Crystal record: Ba2SrCaTa2O9 (P-3m1)

Ba2SrCaTa2O9 was derived from Ba3CaTa2O9 (P-3m1) by replacing 33.3% of the Ba by Sr in an ordered pattern.

The geometry is from r2SCAN (our DFT code, 500 eV cutoff) under symmetry constraints. Single-point runs followed with the hybrid HSE06 (VASP). Values from PBEsol (our DFT code) follow a separate relaxation.

Computing times, on virtual CPUs of a shared AMD EPYC server
Method | k-points | One run
r2SCAN (our DFT code) | 5×5×3 | 36 s on 1 CPU
PBEsol (our DFT code) | 5×5×3 | 28 s on 1 CPU
OFR2 (VASP) | 5×5×3 | not given
r2SCAN+D3(BJ) (our DFT code) | 5×5×3 | 21 s on 1 CPU
DD-r2SCANH (our DFT code) | 3×3×2 | 79 s on 1 CPU
HSE06 (VASP) | 3×3×2 | not given
One run is the wall time to compute the 15-atom cell from scratch, at fixed geometry with those k-points, plus any analysis of its bands, orbitals and charges, which differs between methods. One run of DD-r2SCANH (our DFT code) leaves out the run for its permittivity.

The crystal is trigonal (P-3m1). Its primitive cell in fractional coordinates:
a, b, c = 5.854, 5.854, 7.307 Å; α, β, γ = 90°, 90°, 120°
O 0.5 0 0
O 0 0.5 0
O 0.5 0.5 0
O 0.1748 0.8252 0.6911
O 0.8252 0.1748 0.3089
O 0.1748 0.3496 0.6911
O 0.8252 0.6504 0.3089
O 0.6504 0.8252 0.6911
O 0.3496 0.1748 0.3089
Ca 0 0 0.5
Sr 0 0 0
Ba 0.3333 0.6667 0.3301
Ba 0.6667 0.3333 0.6699
Ta 0.3333 0.6667 0.8332
Ta 0.6667 0.3333 0.1668

Property | Method and value
Band gap (eV) | r2SCAN gives 3.84, HSE06 gives 4.79, PBEsol gives 3.29
Formation energy (eV/atom) | r2SCAN gives −3.330, PBEsol gives −3.123
Volume per atom (Å³) | r2SCAN gives 14.46, PBEsol gives 14.25
Bulk modulus (GPa) | PBEsol gives 135
Harmonic-mean electron mass (m_e) | r2SCAN gives 0.666, PBEsol gives 0.621
Mean electronic permittivity | r2SCAN gives 4.14, PBEsol gives 4.54

In r2SCAN the gap is indirect; the valence edge is mainly O p; the conduction edge is mainly Ta d.

At 0 K, r2SCAN finds it unstable, with imaginary vibration at the zone centre (down to 67i cm⁻¹).